Relaxed structures: CrGeTe2

Biaxial strain was applied to CrGeTe2 in the (001) plane. Positive strain is tensile. Indices refer to the conventional cell of the ordered crystal (Pnnm). The atoms and the rest of the lattice relaxed, so that the only stress is the imposed one.

CrGeTe2 (Pnnm), -0.8% biaxial strain in the (001) plane, spin-polarized, relaxed in PBE (GPAW):
{"group": "Pnnm", "cell": {"a": 6.745, "b": 7.255, "c": 4.131}, "sites": [["Cr", "2a", 0, 0, 0], ["Ge", "2d", 0, 0.5, 0.5], ["Te", "4g", 0.2348, 0.1631, 0.5]]}

CrGeTe2 (Pnnm), +0.8% biaxial strain in the (001) plane, spin-polarized, relaxed in PBE (GPAW):
{"group": "Pnnm", "cell": {"a": 6.854, "b": 7.372, "c": 4.067}, "sites": [["Cr", "2a", 0, 0, 0], ["Ge", "2d", 0, 0.5, 0.5], ["Te", "4g", 0.2322, 0.1641, 0.5]]}

CrGeTe2 (Pnnm), +1.6% biaxial strain in the (001) plane, spin-polarized, relaxed in PBE (GPAW):
{"group": "Pnnm", "cell": {"a": 6.908, "b": 7.431, "c": 4.039}, "sites": [["Cr", "2a", 0, 0, 0], ["Ge", "2d", 0, 0.5, 0.5], ["Te", "4g", 0.2307, 0.1643, 0.5]]}

CrGeTe2 (Pnnm), +1.6% biaxial strain in the (001) plane, other dimensions held, spin-polarized, relaxed in PBE (GPAW):
{"group": "Pnnm", "cell": {"a": 6.908, "b": 7.431, "c": 4.098}, "sites": [["Cr", "2a", 0, 0, 0], ["Ge", "2d", 0, 0.5, 0.5], ["Te", "4g", 0.2306, 0.1627, 0.5]]}
